Orthorhombic Zn2SeTe from first principles

Zn2SeTe was built from Cd2SeTe (Amm2; itself made from CdTe by substitution) by replacing Cd by Zn.

Method
Structure relaxed by PBE in the program VASP. Relaxed separately: the machine-learned potential MACE-MPA-0 and MS2 (GPAW).

Computing times, on virtual CPUs of a shared server
Method | k-points | One run
PBE (VASP) | 7×9×9 | not given
MS2 (GPAW) | 7×9×9 | 98 s on 8 CPUs
HSE06 (VASP) | 4×5×5 | not given
MACE-MPA-0 | n/a | under 1 s on 1 CPU
One run is the wall time to compute the 4-atom cell from scratch, at fixed geometry with those k-points, plus any analysis of its bands, orbitals and charges, which differs between methods.

A machine-learned potential finds that this structure, once disturbed, distorts and gains at least 130 meV per atom. The density of states is a broadened average over interpolated bands, and can be 20% or more from the value at the Fermi level itself. The Fermi velocity is from interpolated bands, which at times puts it 10 to 20% too low.

Structure
The crystal is orthorhombic (Amm2). Its primitive cell in fractional coordinates:
a, b, c = 5.234, 4.279, 4.279 Å; α, β, γ = 79.69°, 90°, 90°
Se 0 0.7018 0.7018
Zn 0 0.3258 0.3258
Zn 0.5 0.7836 0.7836
Te 0.5 0.1888 0.1888

Properties
Property | PBE | MACE-MPA-0 | MS2
Formation energy (eV/atom) | −0.308 | −0.361 | n/a
Volume per atom (Å³) | 23.57 | 23.27 | 22.06
Density of states at E_F (states/eV per atom) | 0.25 | n/a | 0.24
Highest phonon at Γ (cm⁻¹) | 186 | 184 | n/a
Mean Fermi velocity (10⁵ m/s) | 4.7 | n/a | 5.3

It has no band gap in PBE, and the states at the Fermi level are mainly Se p and Te p. rSCAN in the program VASP has no result, as its relaxation didn't settle in 14 steps.

Stability
At 0 K, PBE finds it unstable, with imaginary vibration at the zone centre (down to 61i cm⁻¹).